Relaxed structures: CdTe

The crystal structure of CdTe was changed from rocksalt to P3221, zinc blende or Cmcm. The composition was held, and the atoms and the lattice relaxed within each structure's symmetry.

CdTe (P63/mmc), unstable to distortion according to a learned potential, relaxed in PBE (VASP):
{"group": "P6_3/mmc", "cell": {"a": 4.936, "c": 6.648}, "sites": [["Cd", "2d", "1/3", "2/3", 0.75], ["Te", "2c", "1/3", "2/3", 0.25]]}
